Monoclinic C10H10Cl2N2Pd from first principles

This crystal was built from C10H10I2N2Pd (C2/m) by replacing I by Cl.

How was it computed?
Our DFT code relaxed the cell in r2SCAN+rVV10, with our DFT code's soft PAW datasets, plane waves to 620 eV, Gaussian smearing of 0.02 eV. That geometry also served for the hybrid HSE06 (our DFT code) and the hybrid revM06 (VASP). A copy was also relaxed with rVV10 (our DFT code).

Computing times, on virtual CPUs of a shared AMD EPYC server
Method | k-points | One run
r2SCAN+rVV10 (our DFT code) | 3×3×4 | 32 s on 2 CPUs
rVV10 (our DFT code) | 3×3×4 | 54 s on 1 CPU
mBEEF (VASP) | 3×3×4 | not given
r2SCAN+SOC (our DFT code) | 3×3×4 | 66 s on 2 CPUs
revM06 (VASP) | 2×2×2 | not given
HSE06 (our DFT code) | 2×2×3 | 1.8 min on 1 CPU
HSE06+BSE (VASP) | 4×4×5 | not given
PBEsol+DMFT (w2dynamics) | 6×6×6 | not given
One run is the wall time to compute the 25-atom cell from scratch, at fixed geometry with those k-points, plus any analysis of its bands, orbitals and charges, which differs between methods. Semilocal runs correct the energies, forces and stresses of HSE06 (our DFT code) for a coarse k-mesh, and a single run's time leaves them out. The time of a method with +BSE in its name includes its semilocal bands and screening, but not the run whose gap it borrows. DMFT's k-points and times are for primitive cells, which can have fewer atoms, and one run covers its bands and all the iterations of its loop.

The formation energy's elemental references include diamond-cubic C. revM06 is a global hybrid meta-GGA of the Minnesota family, with many parameters that were fitted to molecules. revM06 typically makes a semiconductor's gap 1.3 eV too wide. The HSE06 k-mesh is coarse, which can put its gap about 0.05 eV off.

What does the calculation predict?
Property | Method and value
Band gap (eV) | r2SCAN+rVV10 gives 2.55, HSE06 gives 3.93, rVV10 gives 2.07, revM06 gives 5.88
Formation energy (eV/atom) | r2SCAN+rVV10 gives −0.152, rVV10 gives −0.183
Volume per atom (Å³) | r2SCAN+rVV10 gives 11.27, rVV10 gives 11.40
Harmonic-mean electron mass (m_e) | rVV10 gives 2.090

In r2SCAN+rVV10 the gap is indirect; the valence edge is mainly Cl p and Pd d; the conduction edge is mainly Pd d and Cl p. Dynamical mean-field theory (PBEsol+DMFT in w2dynamics; U = 5.2 eV and J = 0.7 eV on Pd d; a static U of 4 eV on Cl p and 6 eV on N p) describes the paramagnet at 600 K. Such results depend on U and J, and a gap is typically 0.6 eV off. The paramagnet is an insulator, whose states are 68% Pd d just below the gap and 47% just above. It has a gap of about 2.6 eV and no large unscreened d moment. Excitons were added by the Bethe-Salpeter equation (HSE06+BSE, in VASP), on r2SCAN bands moved rigidly to the gap of HSE06. In tests, such excitons' binding energies lay 10 to 90% above those of published calculations. The ions are held still. In a polar crystal their screening weakens the real binding, at times severalfold if it is well under 1 eV. HSE06's gap is often 1 to 3 eV too narrow in a wide-gap crystal, and about 1 eV in a thin film, which puts the excitons too low by as much, and an index up to 15% too high. In HSE06+BSE, the lowest direct exciton's binding energy is 2.72 eV and the lowest bright exciton's energy is 3.32 eV. The binding energy counts from the smallest direct gap, and that exciton is dark or weak.

Where are the atoms?
Monoclinic, C2/m (No. 12), with a = 7.321 Å, b = 14.252 Å, c = 5.403 Å, β = 91.4°
H 8j (0.119, 0.1447, 0.159), 8j (0.130, 0.3216, 0.149), 4h (0, 0.4103, 1/2)
C 8j (0.067, 0.1876, 0.308), 8j (0.071, 0.2848, 0.303), 4h (0, 0.3343, 1/2)
N 4h (0, 0.1406, 1/2)
Pd 2c (0, 0, 1/2)
Cl 4i (0.786, 0, 0.175)

Pd has 2 Cl at 2.33 and 2 N at 2.00 Å.